Crystal record: CoCu3Al5 (P2/m)

The starting structure is that of Al2Cu (P4/mmm), with 1/6 of the Al replaced by Co in one ordered arrangement.

We optimised the atoms and lattice with plane-wave PBEsol in VASP, keeping the symmetry. For comparison we relaxed it with the machine-learned potential SevenNet-0 and r2SCAN (VASP).

Computing times, on virtual CPUs of a shared server
Method | k-points | One run
PBEsol (VASP) | 6×8×5 | 2.8 min on 6 CPUs
r2SCAN (VASP) | 6×8×5 | 7.4 min on 16 CPUs
SevenNet-0 | n/a | under 1 s on 1 CPU
One run is the wall time to compute the 9-atom cell from scratch, at fixed geometry with those k-points, plus any analysis of its bands, orbitals and charges, which differs between methods.

A machine-learned potential finds that this structure, once disturbed, distorts and gains at least 204 meV per atom. The density of states is a broadened average over interpolated bands, and can be 20% or more from the value at the Fermi level itself. The spins were started parallel, and another order may lie lower.

The crystal is monoclinic, P2/m (No. 10), with a = 4.961 Å, b = 4.047 Å, c = 6.798 Å, β = 92.2°. Its sites are Al 2m (0.225, 0, 0.647), 2n (0.094, 1/2, 0.217), 1d (1/2, 0, 0); Co 1h (1/2, 1/2, 1/2); Cu 2m (0.295, 0, 0.308), 1a (0, 0, 0).

Property | PBEsol | SevenNet-0 | r2SCAN
Formation energy (eV/atom) | 0.041 | −0.034 | n/a
Spin moment per atom (μB) | 0.05 | n/a | 0.17
Volume per atom (Å³) | 15.16 | 15.46 | n/a
Bulk modulus (GPa) | n/a | 86 | n/a
Density of states at E_F (states/eV per atom) | 0.45 | n/a | 0.31

It has no band gap in PBEsol, and the states at the Fermi level are mainly Co d. The force field EAM disagrees on the volume per atom, giving 16.70 Å³.

At 0 K, SevenNet-0 finds it unstable, with imaginary vibration at the zone centre (down to 101i cm⁻¹). In PBEsol it is unstable against its elements.